KAsO3 (Fd-3m)

KAsO3 was built from NaSbO3 (Fd-3m) by replacing Sb by As, then replacing Na by K.

How was it computed?
PBE: plane-wave DFT (VASP), gave the structure
MACE-MPA-0: machine-learned potential, relaxed for itself
PBEsol: plane-wave DFT (Quantum ESPRESSO), relaxed for itself

Computing times, on virtual CPUs of a shared server
Method | k-points | One run
PBE (VASP) | 5×5×5 | not given
PBEsol (Quantum ESPRESSO) | 5×5×5 | 2.4 min on 4 CPUs
revTPSS (VASP) | 5×5×5 | not given
MACE-MPA-0 | n/a | under 1 s on 1 CPU
One run is the wall time to compute the 20-atom cell from scratch, at fixed geometry with those k-points, plus any analysis of its bands, orbitals and charges, which differs between methods.

The density of states is a broadened average over interpolated bands, and can be 20% or more from the value at the Fermi level itself. The orbitals' densities at the program's own Fermi level add up to more than the PBE density of states. Two such values in three are over 10% too low, and some by half.

Where are the atoms?
The crystal is cubic, Fd-3m (No. 227, origin choice 1), with a = 10.051 Å. Its sites are O 48f (0, 0, 0.3064); K 16c (0.1250, 0.1250, 0.1250); As 16d (0.1250, 0.1250, 0.6250).

What is known of its stability?
At 0 K, PBE finds it unstable, with imaginary vibration at the zone centre (down to 45i cm⁻¹).

What does the calculation predict?
Property | PBE | MACE-MPA-0 | PBEsol
Formation energy (eV/atom) | −1.281 | −1.426 | n/a
Volume per atom (Å³) | 12.69 | 12.73 | 12.32
Bulk modulus (GPa) | 118 | 123 | n/a
Density of states within 0.4 eV of E_F (states/eV per atom) | 0.05 | n/a | 0.03
Shear modulus (GPa) | 89 | 87 | n/a
Debye temperature from elasticity (K) | 644 | 640 | n/a
Highest phonon at Γ (cm⁻¹) | 646 | 660 | n/a

It has no band gap in PBE, and the states at the Fermi level are mainly O p and As s.